Relaxed structures: SiGe

In SiGe, every Ge atom was replaced by C or Sn. Each began in the structure of SiGe, and the atoms and the lattice relaxed within its symmetry.

SiGe (Cm), relaxed in r2SCAN (VASP):
{"group": "Cm", "cell": {"a": 20.376, "b": 3.923, "c": 5.544, "beta": 105.77}, "sites": [["Ge", "2a", 0.1013, 0, 0.8484], ["Ge", "2a", 0.2007, 0.5, 0.4484], ["Ge", "2a", 0.3008, 0, 0.049], ["Ge", "2a", 0.4981, 0.5, 0.9962], ["Ge", "2a", 0.4993, 0, 0.258], ["Si", "2a", 0.1009, 0.5, 0.5993], ["Si", "2a", 0.2008, 0, 0.1987], ["Si", "2a", 0.301, 0.5, 0.7985], ["Si", "2a", 0.3981, 0.5, 0.6463], ["Si", "2a", 0.3991, 0, 0.4071]]}

SiGe (Cm), relaxed in PBEsol (VASP):
{"group": "Cm", "cell": {"a": 20.359, "b": 3.921, "c": 5.538, "beta": 105.77}, "sites": [["Ge", "2a", 0.1013, 0, 0.8485], ["Ge", "2a", 0.2007, 0.5, 0.4484], ["Ge", "2a", 0.3008, 0, 0.049], ["Ge", "2a", 0.4981, 0.5, 0.996], ["Ge", "2a", 0.4993, 0, 0.258], ["Si", "2a", 0.1009, 0.5, 0.5994], ["Si", "2a", 0.2008, 0, 0.1989], ["Si", "2a", 0.301, 0.5, 0.7986], ["Si", "2a", 0.398, 0.5, 0.6461], ["Si", "2a", 0.3991, 0, 0.4071]]}

SiC (Cm), relaxed in r2SCAN (VASP):
{"group": "Cm", "cell": {"a": 16.473, "b": 3.019, "c": 4.435, "beta": 105.13}, "sites": [["C", "2a", 0.0101, 0.5, 0.8082], ["C", "2a", 0.018, 0, 0.0247], ["C", "2a", 0.0947, 0, 0.3224], ["C", "2a", 0.193, 0.5, 0.9239], ["C", "2a", 0.2891, 0, 0.5199], ["Si", "2a", 0.0958, 0.5, 0.585], ["Si", "2a", 0.1945, 0, 0.1747], ["Si", "2a", 0.2867, 0.5, 0.7605], ["Si", "2a", 0.4038, 0, 0.4986], ["Si", "2a", 0.4143, 0.5, 0.1319]]}

SiC (Cm), relaxed in PBEsol (VASP):
{"group": "Cm", "cell": {"a": 16.711, "b": 2.955, "c": 4.42, "beta": 104.97}, "sites": [["C", "2a", 0.2115, 0.5, 0.4848], ["C", "2a", 0.3081, 0, 0.08], ["C", "2a", 0.4056, 0.5, 0.6814], ["C", "2a", 0.4799, 0.5, 0.9771], ["C", "2a", 0.4876, 0, 0.1876], ["Si", "2a", 0.0853, 0, 0.879], ["Si", "2a", 0.0963, 0.5, 0.4839], ["Si", "2a", 0.2147, 0, 0.2366], ["Si", "2a", 0.3061, 0.5, 0.8239], ["Si", "2a", 0.4041, 0, 0.4155]]}

SiSn (Cm), relaxed in r2SCAN (VASP):
{"group": "Cm", "cell": {"a": 22.066, "b": 4.229, "c": 6.01, "beta": 105.57}, "sites": [["Si", "2a", 0.1034, 0.5, 0.5963], ["Si", "2a", 0.2037, 0, 0.1932], ["Si", "2a", 0.3046, 0.5, 0.7918], ["Si", "2a", 0.3919, 0.5, 0.6357], ["Si", "2a", 0.3958, 0, 0.4303], ["Sn", "2a", 0.1043, 0, 0.8461], ["Sn", "2a", 0.2033, 0.5, 0.4439], ["Sn", "2a", 0.3046, 0, 0.0466], ["Sn", "2a", 0.4919, 0.5, 0.983], ["Sn", "2a", 0.4965, 0, 0.2833]]}

SiSn (Cm), relaxed in PBEsol (VASP):
{"group": "Cm", "cell": {"a": 21.989, "b": 4.217, "c": 5.986, "beta": 105.55}, "sites": [["Si", "2a", 0.1035, 0.5, 0.5958], ["Si", "2a", 0.204, 0, 0.1933], ["Si", "2a", 0.3047, 0.5, 0.7922], ["Si", "2a", 0.3917, 0.5, 0.6337], ["Si", "2a", 0.3956, 0, 0.4315], ["Sn", "2a", 0.1043, 0, 0.8469], ["Sn", "2a", 0.2035, 0.5, 0.4442], ["Sn", "2a", 0.305, 0, 0.0466], ["Sn", "2a", 0.4915, 0.5, 0.9814], ["Sn", "2a", 0.4963, 0, 0.2842]]}
